Relaxed structures: Pb3CdS4

Films of Pb3CdS4 with (100) faces were cut to different thicknesses. Each has the bulk's composition, and bare surfaces. Indices refer to the conventional cell of the ordered crystal (Imm2). The in-plane lattice was held at the bulk's, and all atoms relaxed.

Pb3CdS4 (Imm2), relaxed in PBEsol (our DFT code):
{"group": "Imm2", "cell": {"a": 3.971, "b": 8.267, "c": 11.848}, "sites": [["Cd", "2b", 0, 0.5, 0.8403], ["Pb", "2a", 0, 0, 0.886], ["Pb", "4d", 0, 0.2534, 0.1308], ["S", "2a", 0, 0, 0.6612], ["S", "2b", 0, 0.5, 0.6223], ["S", "4d", 0, 0.2205, 0.3643]]}

Pb3CdS4 (Imm2), relaxed in r2SCAN (our DFT code):
{"group": "Imm2", "cell": {"a": 4.029, "b": 8.333, "c": 12.261}, "sites": [["Cd", "2b", 0, 0.5, 0.8383], ["Pb", "2a", 0, 0, 0.8824], ["Pb", "4d", 0, 0.2523, 0.1341], ["S", "2a", 0, 0, 0.6661], ["S", "2b", 0, 0.5, 0.6264], ["S", "4d", 0, 0.2213, 0.3593]]}

Pb3CdS4 (Imm2), relaxed in optB88-vdW (CP2K):
{"group": "Imm2", "cell": {"a": 4.077, "b": 8.49, "c": 12.279}, "sites": [["Cd", "2b", 0, 0.5, 0.8408], ["Pb", "2a", 0, 0, 0.8803], ["Pb", "4d", 0, 0.2521, 0.1335], ["S", "2a", 0, 0, 0.6613], ["S", "2b", 0, 0.5, 0.6248], ["S", "4d", 0, 0.2206, 0.3629]]}

The (100) surface of Pb3CdS4 (Imm2), 4.1 Å film, relaxed in HSE06 (our DFT code):
16
Lattice="8.2979 0 0 0 12.5124 0 0 0 15.0299" pbc="T T F"
Pb 4.149 4.054 5.413
S 4.149 1.606 6.476
S 0 1.759 6.49
Cd 0 4.232 6.582
Pb 2.077 7.814 6.833
Pb 6.221 7.814 6.833
S 2.235 5.129 6.978
S 6.063 5.129 6.978
S 1.914 11.385 8.051
S 6.384 11.385 8.051
Pb 2.072 1.558 8.197
Pb 6.226 1.558 8.197
Cd 4.149 10.489 8.447
S 4.149 8.015 8.54
S 0 7.863 8.554
Pb 0 10.31 9.617

The (100) surface of Pb3CdS4 (Imm2), 4.1 Å film, relaxed in PBEsol (our DFT code):
16
Lattice="8.2712 0 0 0 11.8349 0 0 0 15.0299" pbc="T T F"
Pb 4.136 3.81 5.259
S 0 1.57 6.324
S 4.136 1.381 6.357
Cd 0 4.038 6.378
S 2.239 4.823 6.871
S 6.032 4.823 6.871
Pb 2.077 7.529 6.968
Pb 6.195 7.529 6.968
Pb 2.059 1.612 8.062
Pb 6.212 1.612 8.062
S 1.896 10.741 8.159
S 6.375 10.741 8.159
S 0 7.298 8.673
S 4.136 7.488 8.706
Cd 4.136 9.955 8.651
Pb 0 9.728 9.771

The (100) surface of Pb3CdS4 (Imm2), 4.1 Å film, relaxed in r2SCAN (our DFT code):
16
Lattice="8.3357 0 0 0 12.2557 0 0 0 15.0299" pbc="T T F"
Pb 4.168 3.963 5.355
S 4.168 1.519 6.439
S 0 1.692 6.418
Cd 0 4.173 6.517
Pb 2.098 7.705 6.877
Pb 6.237 7.705 6.877
S 2.254 5.005 6.953
S 6.082 5.005 6.953
S 1.914 11.133 8.077
S 6.422 11.133 8.077
Pb 2.07 1.578 8.153
Pb 6.266 1.578 8.153
Cd 4.168 10.3 8.513
S 0 7.647 8.59
S 4.168 7.82 8.612
Pb 0 10.091 9.675

The (100) surface of Pb3CdS4 (Imm2), 4.1 Å film, relaxed in r2SCAN+rVV10 (our DFT code):
16
Lattice="8.3195 0 0 0 11.9495 0 0 0 15.0299" pbc="T T F"
Pb 4.16 3.812 5.261
S 4.16 1.413 6.439
S 0 1.604 6.382
Cd 0 4.088 6.403
S 2.261 4.88 6.846
S 6.059 4.88 6.846
Pb 2.103 7.586 6.897
Pb 6.217 7.586 6.897
Pb 2.057 1.611 8.133
Pb 6.263 1.611 8.133
S 1.899 10.854 8.184
S 6.421 10.854 8.184
S 0 7.388 8.591
S 4.16 7.579 8.648
Cd 4.16 10.062 8.627
Pb 0 9.787 9.768

The (100) surface of Pb3CdS4 (Imm2), 4.1 Å film, relaxed in optB88-vdW (CP2K):
16
Lattice="8.4918 0 0 0 12.2787 0 0 0 15.0299" pbc="T T F"
Pb 4.246 3.945 5.283
S 4.246 1.496 6.436
S 0 1.662 6.414
Cd 0 4.183 6.388
S 2.292 5.019 6.89
S 6.2 5.019 6.89
Pb 2.136 7.756 6.857
Pb 6.356 7.756 6.857
S 1.954 11.159 8.14
S 6.538 11.159 8.14
Pb 2.11 1.616 8.173
Pb 6.382 1.616 8.173
S 0 7.636 8.594
S 4.246 7.801 8.616
Cd 4.246 10.322 8.642
Pb 0 10.084 9.747

The (100) surface of Pb3CdS4 (Imm2), 6.1 Å film, relaxed in HSE06 (our DFT code):
24
Lattice="8.2979 0 0 0 12.5124 0 0 0 17.0597" pbc="T T F"
S 0 1.589 6.513
S 4.149 2.086 6.51
Pb 4.149 4.516 6.642
Pb 2.107 8.264 6.605
Pb 6.191 8.264 6.605
S 2.249 10.739 6.688
S 6.049 10.739 6.688
Cd 0 3.882 7.024
Pb 2.136 1.422 8.53
Pb 6.162 1.422 8.53
S 1.934 4.711 8.53
S 6.364 4.711 8.53
S 4.149 7.779 8.53
S 0 8.207 8.53
Cd 4.149 10.663 8.53
Pb 0 11.077 8.53
Cd 0 3.882 10.035
Pb 4.149 4.516 10.418
S 2.249 10.739 10.372
S 6.049 10.739 10.372
S 0 1.589 10.547
S 4.149 2.086 10.55
Pb 2.107 8.264 10.454
Pb 6.191 8.264 10.454

The (100) surface of Pb3CdS4 (Imm2), 6.1 Å film, relaxed in PBEsol (our DFT code):
24
Lattice="8.2712 0 0 0 11.8349 0 0 0 17.0597" pbc="T T F"
S 0 1.378 6.495
S 4.136 1.92 6.486
Pb 2.106 7.76 6.628
Pb 6.166 7.76 6.628
Pb 4.136 4.368 6.65
S 2.258 10.252 6.704
S 6.013 10.252 6.704
Cd 0 3.657 7.032
Pb 2.182 1.357 8.53
Pb 6.089 1.357 8.53
S 1.932 4.473 8.53
S 6.339 4.473 8.53
S 4.136 7.276 8.53
S 0 7.67 8.53
Cd 4.136 10.157 8.53
Pb 0 10.564 8.53
Cd 0 3.657 10.027
Pb 4.136 4.368 10.409
Pb 2.106 7.76 10.431
Pb 6.166 7.76 10.431
S 2.258 10.252 10.356
S 6.013 10.252 10.356
S 0 1.378 10.565
S 4.136 1.92 10.574

The (100) surface of Pb3CdS4 (Imm2), 6.1 Å film, relaxed in r2SCAN (our DFT code):
24
Lattice="8.3357 0 0 0 12.2557 0 0 0 17.0597" pbc="T T F"
S 0 1.536 6.485
S 4.168 2.001 6.493
Pb 4.168 4.444 6.614
Pb 2.117 8.066 6.602
Pb 6.219 8.066 6.602
S 2.264 10.553 6.685
S 6.072 10.553 6.685
Cd 0 3.827 7.018
Pb 2.158 1.406 8.53
Pb 6.177 1.406 8.53
S 1.963 4.594 8.53
S 6.373 4.594 8.53
S 4.168 7.606 8.53
S 0 7.998 8.53
Cd 4.168 10.488 8.53
Pb 0 10.884 8.53
Cd 0 3.827 10.041
Pb 4.168 4.444 10.446
S 2.264 10.553 10.375
S 6.072 10.553 10.375
Pb 2.117 8.066 10.458
Pb 6.219 8.066 10.458
S 0 1.536 10.574
S 4.168 2.001 10.567

The (100) surface of Pb3CdS4 (Imm2), 6.1 Å film, relaxed in r2SCAN+rVV10 (our DFT code):
24
Lattice="8.3195 0 0 0 11.9495 0 0 0 17.0597" pbc="T T F"
S 0 1.494 6.469
S 4.16 1.911 6.488
Pb 4.16 4.353 6.596
Pb 2.111 7.825 6.605
Pb 6.209 7.825 6.605
S 2.26 10.31 6.686
S 6.06 10.31 6.686
Cd 0 3.781 7.012
Pb 2.154 1.389 8.53
Pb 6.165 1.389 8.53
S 1.977 4.488 8.53
S 6.342 4.488 8.53
S 4.16 7.392 8.53
S 0 7.749 8.53
Cd 4.16 10.247 8.53
Pb 0 10.632 8.53
Cd 0 3.781 10.048
S 2.26 10.31 10.374
S 6.06 10.31 10.374
Pb 4.16 4.353 10.464
Pb 2.111 7.825 10.455
Pb 6.209 7.825 10.455
S 0 1.494 10.591
S 4.16 1.911 10.572

The (100) surface of Pb3CdS4 (Imm2), 6.1 Å film, relaxed in optB88-vdW (CP2K):
24
Lattice="8.4918 0 0 0 12.2787 0 0 0 17.0597" pbc="T T F"
S 0 1.545 6.44
S 4.246 1.962 6.428
Pb 4.246 4.413 6.519
Pb 2.167 8.079 6.566
Pb 6.325 8.079 6.566
S 2.316 10.589 6.655
S 6.176 10.589 6.655
Cd 0 3.89 6.953
Pb 2.179 1.499 8.53
Pb 6.313 1.499 8.53
S 2.006 4.586 8.53
S 6.485 4.586 8.53
S 4.246 7.541 8.53
S 0 7.957 8.53
Cd 4.246 10.523 8.53
Pb 0 10.86 8.53
Cd 0 3.89 10.107
S 2.316 10.589 10.405
S 6.176 10.589 10.405
Pb 4.246 4.413 10.541
Pb 2.167 8.079 10.494
Pb 6.325 8.079 10.494
S 0 1.545 10.62
S 4.246 1.962 10.632

The (100) surface of Pb3CdS4 (Imm2), 8.1 Å film, relaxed in HSE06 (our DFT code):
32
Lattice="8.2979 0 0 0 12.5124 0 0 0 19.0896" pbc="T T F"
Pb 4.149 4.012 4.955
S 0 1.651 5.751
S 4.149 1.551 5.888
Cd 0 4.097 6.046
S 2.194 5.104 6.525
S 6.104 5.104 6.525
Pb 2.092 7.824 7.066
Pb 6.206 7.824 7.066
Pb 1.999 1.456 7.58
Pb 6.299 1.456 7.58
S 1.96 11.219 7.936
S 6.338 11.219 7.936
S 0 7.484 8.738
S 4.149 7.542 8.804
Cd 4.149 11.545 8.978
Pb 4.149 4.755 9.227
Pb 0 11.011 9.863
Cd 0 5.289 10.111
S 0 1.286 10.286
S 4.149 1.228 10.352
S 2.189 4.963 11.153
S 6.109 4.963 11.153
Pb 2.15 7.713 11.509
Pb 6.148 7.713 11.509
Pb 2.057 1.567 12.024
Pb 6.241 1.567 12.024
S 1.955 11.36 12.565
S 6.343 11.36 12.565
Cd 4.149 10.353 13.044
S 0 7.808 13.202
S 4.149 7.907 13.338
Pb 0 10.268 14.135

The (100) surface of Pb3CdS4 (Imm2), 8.1 Å film, relaxed in PBEsol (our DFT code):
32
Lattice="8.2712 0 0 0 11.8349 0 0 0 19.0896" pbc="T T F"
Pb 4.136 3.748 4.995
S 0 1.43 5.848
S 4.136 1.299 5.95
Cd 0 3.869 6.127
S 2.199 4.829 6.58
S 6.072 4.829 6.58
Pb 2.09 7.639 7.128
Pb 6.182 7.639 7.128
Pb 2.015 1.399 7.664
Pb 6.257 1.399 7.664
S 1.956 10.495 8.107
S 6.316 10.495 8.107
S 0 7.175 8.779
S 4.136 7.288 8.877
Pb 4.136 4.432 9.015
Cd 4.136 10.794 9.153
Cd 0 4.877 9.937
Pb 0 10.349 10.075
S 0 1.37 10.212
S 4.136 1.258 10.31
S 2.18 4.578 10.983
S 6.091 4.578 10.983
Pb 2.121 7.317 11.425
Pb 6.15 7.317 11.425
Pb 2.046 1.722 11.962
Pb 6.225 1.722 11.962
S 1.936 10.747 12.509
S 6.335 10.747 12.509
Cd 4.136 9.786 12.963
S 0 7.217 13.14
S 4.136 7.348 13.242
Pb 0 9.666 14.094

The (100) surface of Pb3CdS4 (Imm2), 8.1 Å film, relaxed in r2SCAN (our DFT code):
32
Lattice="8.3357 0 0 0 12.2557 0 0 0 19.0896" pbc="T T F"
Pb 4.168 3.921 4.966
S 0 1.55 5.79
S 4.168 1.457 5.912
Cd 0 4.004 6.083
S 2.202 5.005 6.544
S 6.134 5.005 6.544
Pb 2.106 7.787 7.07
Pb 6.23 7.787 7.07
Pb 2.017 1.422 7.617
Pb 6.319 1.422 7.617
S 1.984 10.92 8.028
S 6.352 10.92 8.028
S 0 7.389 8.729
S 4.168 7.459 8.812
Pb 4.168 4.62 9.122
Cd 4.168 11.251 9.098
Cd 0 5.123 9.992
Pb 0 10.747 9.968
S 0 1.331 10.277
S 4.168 1.262 10.36
S 2.184 4.792 11.061
S 6.152 4.792 11.061
Pb 2.151 7.55 11.472
Pb 6.184 7.55 11.472
Pb 2.062 1.659 12.02
Pb 6.274 1.659 12.02
S 1.966 11.133 12.546
S 6.37 11.133 12.546
Cd 4.168 10.131 13.006
S 0 7.585 13.178
S 4.168 7.677 13.3
Pb 0 10.049 14.124

The (100) surface of Pb3CdS4 (Imm2), 8.1 Å film, relaxed in r2SCAN+rVV10 (our DFT code):
32
Lattice="8.3195 0 0 0 11.9495 0 0 0 19.0896" pbc="T T F"
Pb 4.16 3.777 4.968
S 0 1.44 5.872
S 4.16 1.343 5.976
Cd 0 3.899 6.095
S 2.207 4.883 6.536
S 6.113 4.883 6.536
Pb 2.105 7.694 7.054
Pb 6.214 7.694 7.054
Pb 2.023 1.414 7.69
Pb 6.296 1.414 7.69
S 1.979 10.621 8.118
S 6.34 10.621 8.118
S 0 7.228 8.693
S 4.16 7.332 8.798
Pb 4.16 4.474 9.029
Cd 4.16 10.903 9.208
Cd 0 4.929 9.882
Pb 0 10.448 10.06
S 0 1.357 10.291
S 4.16 1.254 10.396
S 2.181 4.646 10.972
S 6.139 4.646 10.972
Pb 2.137 7.389 11.4
Pb 6.183 7.389 11.4
Pb 2.055 1.72 12.036
Pb 6.265 1.72 12.036
S 1.953 10.858 12.553
S 6.366 10.858 12.553
Cd 4.16 9.874 12.995
S 0 7.318 13.113
S 4.16 7.415 13.217
Pb 0 9.752 14.121

The (100) surface of Pb3CdS4 (Imm2), 8.1 Å film, relaxed in optB88-vdW (CP2K):
32
Lattice="8.4918 0 0 0 12.2787 0 0 0 19.0896" pbc="T T F"
Pb 4.246 3.973 4.939
S 0 1.545 5.722
S 4.246 1.441 5.773
Cd 0 4.034 6.069
S 2.252 4.995 6.614
S 6.239 4.995 6.614
Pb 2.138 7.865 7.114
Pb 6.353 7.865 7.114
Pb 2.088 1.402 7.533
Pb 6.403 1.402 7.533
S 2.048 10.884 8.007
S 6.443 10.884 8.007
S 0 7.422 8.803
S 4.246 7.594 8.9
Pb 4.246 4.666 9.146
Cd 4.246 11.124 9.201
Cd 0 4.985 9.889
Pb 0 10.805 9.944
S 0 1.455 10.189
S 4.246 1.283 10.286
S 2.197 4.745 11.082
S 6.294 4.745 11.082
Pb 2.157 7.542 11.557
Pb 6.334 7.542 11.557
Pb 2.108 1.725 11.975
Pb 6.384 1.725 11.975
S 1.993 11.134 12.476
S 6.498 11.134 12.476
Cd 4.246 10.174 13.02
S 0 7.58 13.317
S 4.246 7.684 13.367
Pb 0 10.112 14.15

The (100) surface of Pb3CdS4 (Imm2), 10.1 Å film, relaxed in HSE06 (our DFT code):
40
Lattice="8.2979 0 0 0 12.5124 0 0 0 21.1195" pbc="T T F"
S 0 1.7 6.341
S 4.149 2.169 6.38
Pb 2.052 8.411 6.578
Pb 6.246 8.411 6.578
Pb 4.149 4.67 6.769
S 2.232 10.942 6.85
S 6.066 10.942 6.85
Cd 0 3.944 7.145
Pb 2.147 1.494 8.186
Pb 6.151 1.494 8.186
S 4.149 7.834 8.268
S 0 8.246 8.478
S 1.958 4.558 8.566
S 6.34 4.558 8.566
Cd 4.149 10.568 8.607
Pb 0 11.086 8.588
S 0 1.495 10.56
S 4.149 1.776 10.56
Cd 0 3.933 10.56
Pb 4.149 4.312 10.56
Pb 2.085 7.862 10.56
Pb 6.213 7.862 10.56
S 2.325 10.478 10.56
S 5.973 10.478 10.56
Cd 4.149 10.568 12.512
Pb 0 11.086 12.531
S 1.958 4.558 12.554
S 6.34 4.558 12.554
S 0 8.246 12.641
Pb 2.147 1.494 12.934
Pb 6.151 1.494 12.934
S 4.149 7.834 12.852
Cd 0 3.944 13.975
S 2.232 10.942 14.269
S 6.066 10.942 14.269
Pb 4.149 4.67 14.35
Pb 2.052 8.411 14.541
Pb 6.246 8.411 14.541
S 4.149 2.169 14.74
S 0 1.7 14.778

The (100) surface of Pb3CdS4 (Imm2), 10.1 Å film, relaxed in PBEsol (our DFT code):
40
Lattice="8.2712 0 0 0 11.8349 0 0 0 21.1195" pbc="T T F"
S 0 1.493 6.402
S 4.136 2.009 6.423
Pb 2.067 7.826 6.67
Pb 6.205 7.826 6.67
Pb 4.136 4.517 6.798
S 2.256 10.378 6.859
S 6.016 10.378 6.859
Cd 0 3.711 7.237
Pb 2.168 1.362 8.255
Pb 6.103 1.362 8.255
S 4.136 7.348 8.407
S 0 7.709 8.518
S 1.943 4.447 8.605
S 6.328 4.447 8.605
Cd 4.136 10.061 8.645
Pb 0 10.544 8.594
S 0 1.402 10.56
S 4.136 1.617 10.56
Cd 0 3.838 10.56
Pb 4.136 4.174 10.56
Pb 2.07 7.375 10.56
Pb 6.201 7.375 10.56
S 2.303 10.041 10.56
S 5.968 10.041 10.56
S 1.943 4.447 12.515
S 6.328 4.447 12.515
Cd 4.136 10.061 12.474
Pb 0 10.544 12.526
S 0 7.709 12.602
S 4.136 7.348 12.712
Pb 2.168 1.362 12.865
Pb 6.103 1.362 12.865
Cd 0 3.711 13.883
Pb 4.136 4.517 14.321
S 2.256 10.378 14.26
S 6.016 10.378 14.26
Pb 2.067 7.826 14.45
Pb 6.205 7.826 14.45
S 0 1.493 14.718
S 4.136 2.009 14.696

The (100) surface of Pb3CdS4 (Imm2), 10.1 Å film, relaxed in r2SCAN (our DFT code):
40
Lattice="8.3357 0 0 0 12.2557 0 0 0 21.1195" pbc="T T F"
S 0 1.651 6.332
S 4.168 2.1 6.382
Pb 2.073 8.181 6.593
Pb 6.263 8.181 6.593
Pb 4.168 4.617 6.758
S 2.254 10.727 6.836
S 6.082 10.727 6.836
Cd 0 3.886 7.169
Pb 2.161 1.43 8.184
Pb 6.174 1.43 8.184
S 4.168 7.66 8.313
S 0 8.03 8.477
S 1.97 4.525 8.57
S 6.366 4.525 8.57
Cd 4.168 10.393 8.619
Pb 0 10.872 8.584
S 0 1.471 10.56
S 4.168 1.694 10.56
Cd 0 3.914 10.56
Pb 4.168 4.245 10.56
Pb 2.094 7.657 10.56
Pb 6.242 7.657 10.56
S 2.329 10.304 10.56
S 6.006 10.304 10.56
S 1.97 4.525 12.549
S 6.366 4.525 12.549
Cd 4.168 10.393 12.5
Pb 0 10.872 12.536
S 0 8.03 12.643
S 4.168 7.66 12.807
Pb 2.161 1.43 12.935
Pb 6.174 1.43 12.935
Cd 0 3.886 13.951
S 2.254 10.727 14.283
S 6.082 10.727 14.283
Pb 4.168 4.617 14.361
Pb 2.073 8.181 14.527
Pb 6.263 8.181 14.527
S 4.168 2.1 14.737
S 0 1.651 14.787

The (100) surface of Pb3CdS4 (Imm2), 10.1 Å film, relaxed in r2SCAN+rVV10 (our DFT code):
40
Lattice="8.3195 0 0 0 11.9495 0 0 0 21.1195" pbc="T T F"
S 0 1.586 6.358
S 4.16 2.008 6.409
Pb 2.072 7.901 6.624
Pb 6.247 7.901 6.624
Pb 4.16 4.519 6.75
S 2.252 10.446 6.827
S 6.067 10.446 6.827
Cd 0 3.827 7.169
Pb 2.154 1.393 8.231
Pb 6.165 1.393 8.231
S 4.16 7.445 8.361
S 0 7.782 8.5
S 1.968 4.448 8.58
S 6.352 4.448 8.58
Cd 4.16 10.167 8.624
Pb 0 10.615 8.571
S 0 1.446 10.56
S 4.16 1.658 10.56
Cd 0 3.888 10.56
Pb 4.16 4.212 10.56
Pb 2.091 7.454 10.56
Pb 6.228 7.454 10.56
S 2.32 10.112 10.56
S 6 10.112 10.56
S 1.968 4.448 12.54
S 6.352 4.448 12.54
Cd 4.16 10.167 12.496
Pb 0 10.615 12.548
S 0 7.782 12.62
S 4.16 7.445 12.758
Pb 2.154 1.393 12.889
Pb 6.165 1.393 12.889
Cd 0 3.827 13.951
S 2.252 10.446 14.293
S 6.067 10.446 14.293
Pb 4.16 4.519 14.369
Pb 2.072 7.901 14.495
Pb 6.247 7.901 14.495
S 4.16 2.008 14.71
S 0 1.586 14.762

The (100) surface of Pb3CdS4 (Imm2), 10.1 Å film, relaxed in optB88-vdW (CP2K):
40
Lattice="8.4918 0 0 0 12.2787 0 0 0 21.1195" pbc="T T F"
S 0 1.72 6.259
S 4.246 2.081 6.327
Pb 2.123 8.197 6.525
Pb 6.369 8.197 6.525
Pb 4.246 4.611 6.675
S 2.295 10.769 6.789
S 6.197 10.769 6.789
Cd 0 4.012 7.066
Pb 2.178 1.483 8.164
Pb 6.314 1.483 8.164
S 4.246 7.641 8.268
S 0 7.96 8.437
S 2.001 4.561 8.565
S 6.491 4.561 8.565
Cd 4.246 10.436 8.594
Pb 0 10.823 8.583
S 0 1.413 10.56
S 4.246 1.598 10.56
Cd 0 3.904 10.56
Pb 4.246 4.181 10.56
Pb 2.133 7.624 10.56
Pb 6.359 7.624 10.56
S 2.375 10.312 10.56
S 6.117 10.312 10.56
Cd 4.246 10.436 12.526
Pb 0 10.823 12.536
S 2.001 4.561 12.555
S 6.491 4.561 12.555
S 0 7.96 12.683
S 4.246 7.641 12.851
Pb 2.178 1.483 12.955
Pb 6.314 1.483 12.955
Cd 0 4.012 14.053
S 2.295 10.769 14.331
S 6.197 10.769 14.331
Pb 4.246 4.611 14.445
Pb 2.123 8.197 14.594
Pb 6.369 8.197 14.594
S 4.246 2.081 14.792
S 0 1.72 14.861
